Relaxed structures: Sb2S3

In Sb2S3, one S atom in 24 (2-fold site) was replaced by C or Ge. All runs used one cell of 40 atoms, in which the atoms and the lattice relaxed.

C substituting for S (2-fold site) in Sb2S3 (Pnma), 1 in 24, spin-polarized, relaxed in r2SCAN+rVV10:
40
Lattice="0 -7.608 0 11.4689 0 -0.1219 -0.115 -3.804 11.2195" pbc="T T T"
Sb 7.464 -4.824 0.395
Sb 7.464 -0.882 0.395
S 1.448 -4.756 0.673
S 1.448 -0.95 0.673
S 5.123 -4.731 1.204
S 5.123 -0.975 1.204
Sb 0.294 -6.657 1.904
Sb 0.319 -2.853 1.907
S 8.011 -6.657 2.02
S 8.076 -2.853 2.11
S 2.3 -6.657 3.482
S 2.308 -2.853 3.485
Sb 6.002 -2.853 3.572
S 10.862 -8.559 4.112
S 10.862 -4.755 4.112
Sb 5.569 -6.657 4.342
S 7.117 -8.567 4.839
S 7.117 -4.746 4.839
Sb 1.644 -8.568 5.237
Sb 1.644 -4.746 5.237
Sb 9.718 -6.657 5.856
Sb 9.698 -2.853 5.885
S 4.325 -2.853 6.128
C 4.872 -6.657 6.391
S 0.492 -6.657 7
S 0.494 -2.853 6.984
Sb 5.275 -8.47 7.536
Sb 5.275 -4.844 7.536
S 9.043 -8.561 7.625
S 9.043 -4.753 7.625
S 3.211 -8.551 8.897
S 3.211 -4.763 8.897
Sb 11.058 -8.552 9.146
Sb 11.058 -4.762 9.146
S 6.122 -6.657 9.579
S 6.214 -10.461 9.736
S 9.958 -10.461 10.407
S 9.94 -6.657 10.408
Sb 3.931 -10.461 10.653
Sb 3.945 -6.657 10.775

C substituting for S (2-fold site) in Sb2S3 (Pnma), 1 in 24, spin-polarized, relaxed in rVV10 (doubtful):
40
Lattice="0 -7.7679 0 11.49 0 -0.1236 -0.116 -3.8839 11.3056" pbc="T T T"
Sb 7.513 -4.93 0.412
Sb 7.513 -0.896 0.412
S 1.453 -4.862 0.661
S 1.453 -0.964 0.661
S 5.142 -4.841 1.294
S 5.142 -0.985 1.294
Sb 0.258 -6.797 1.916
Sb 0.301 -2.913 1.906
S 8.097 -6.797 2.084
S 8.172 -2.913 2.138
S 2.362 -6.797 3.514
S 2.363 -2.913 3.487
Sb 6.005 -2.913 3.531
S 10.866 -8.741 4.104
S 10.866 -4.853 4.104
Sb 5.575 -6.797 4.317
S 7.12 -8.745 4.887
S 7.12 -4.849 4.887
Sb 1.668 -8.751 5.26
Sb 1.668 -4.843 5.26
Sb 9.71 -6.797 5.893
Sb 9.667 -2.913 5.958
S 4.291 -2.913 6.159
C 4.814 -6.797 6.389
S 0.513 -6.797 7.077
S 0.486 -2.913 7.075
Sb 5.281 -8.63 7.541
Sb 5.281 -4.964 7.541
S 9.003 -8.736 7.692
S 9.003 -4.858 7.692
S 3.181 -8.721 8.976
S 3.181 -4.873 8.976
Sb 11.097 -8.729 9.213
Sb 11.097 -4.864 9.213
S 6.176 -6.797 9.721
S 6.245 -10.681 9.79
S 9.97 -10.681 10.497
S 9.942 -6.797 10.499
Sb 3.9 -10.681 10.67
Sb 3.985 -6.797 10.935

Ge substituting for S (2-fold site) in Sb2S3 (Pnma), 1 in 24, relaxed in r2SCAN+rVV10:
40
Lattice="-0.0307 -7.713 0.0846 11.5163 0.0454 0.1412 0.1161 -3.9759 11.3562" pbc="T T T"
Sb 7.442 -4.795 0.481
Sb 7.469 -0.96 0.534
S 1.406 -1.023 0.712
S 1.432 -4.905 0.776
S 5.138 -4.842 1.535
S 5.28 -0.882 1.728
Sb 0.38 -2.938 2.016
Sb 0.328 -6.795 2.073
S 8.076 -2.922 2.322
S 8.127 -6.67 2.358
S 2.376 -2.978 3.532
S 2.362 -6.853 3.599
Sb 6.053 -6.743 3.653
Sb 6.085 -2.777 3.804
S 10.94 -8.712 4.512
S 10.925 -4.888 4.493
S 7.256 -4.714 5.09
S 7.062 -8.582 5.173
Sb 1.704 -8.841 5.339
Sb 1.724 -5.022 5.365
Sb 9.873 -6.73 6.167
Sb 9.848 -2.901 6.32
S 4.344 -2.833 6.455
Ge 3.998 -6.538 6.841
S 0.595 -6.812 7.063
S 0.624 -2.952 7.089
Sb 5.866 -4.658 7.236
Sb 5.515 -8.681 7.713
S 9.254 -4.834 8.024
S 9.215 -8.683 8.081
S 3.369 -5.423 8.864
S 3.576 -8.878 9.448
Sb 11.273 -4.884 9.55
Sb 11.224 -8.742 9.572
S 6.466 -6.814 10.2
S 6.493 -10.764 10.299
Sb 4.057 -6.805 10.794
S 10.189 -6.782 10.846
S 10.186 -10.638 10.902
Sb 4.289 -10.565 11.323

Ge substituting for S (2-fold site) in Sb2S3 (Pnma), 1 in 24, relaxed in rVV10:
40
Lattice="-0.0092 -7.8786 0.0846 11.5594 0.0139 0.1221 0.1081 -4.0608 11.4187" pbc="T T T"
Sb 7.496 -4.868 0.438
Sb 7.527 -0.952 0.511
S 1.428 -1.069 0.695
S 1.439 -5.025 0.763
S 5.166 -4.969 1.557
S 5.276 -0.927 1.701
Sb 0.348 -3.019 2.023
Sb 0.325 -6.963 2.067
S 8.164 -2.969 2.312
S 8.223 -6.842 2.351
S 2.434 -3.047 3.542
S 2.436 -7.006 3.614
Sb 6.105 -6.886 3.662
Sb 6.107 -2.826 3.794
S 10.942 -5.042 4.444
S 10.983 -8.959 4.49
S 7.297 -4.837 5.098
S 7.128 -8.777 5.215
Sb 1.749 -9.013 5.359
Sb 1.736 -5.085 5.351
Sb 9.872 -6.96 6.244
Sb 9.868 -3.043 6.312
S 4.351 -2.893 6.476
Ge 4.006 -6.647 6.907
S 0.608 -6.976 7.143
S 0.635 -3.04 7.159
Sb 5.916 -4.731 7.301
Sb 5.56 -8.856 7.765
S 9.213 -8.935 8.112
S 9.248 -5.006 8.064
S 3.357 -5.492 8.989
S 3.528 -9.056 9.479
Sb 11.303 -8.983 9.608
Sb 11.36 -5.049 9.586
S 6.49 -6.987 10.209
S 6.52 -10.983 10.298
Sb 4.052 -6.963 10.909
S 10.241 -6.988 10.91
S 10.243 -10.927 10.959
Sb 4.266 -10.801 11.334
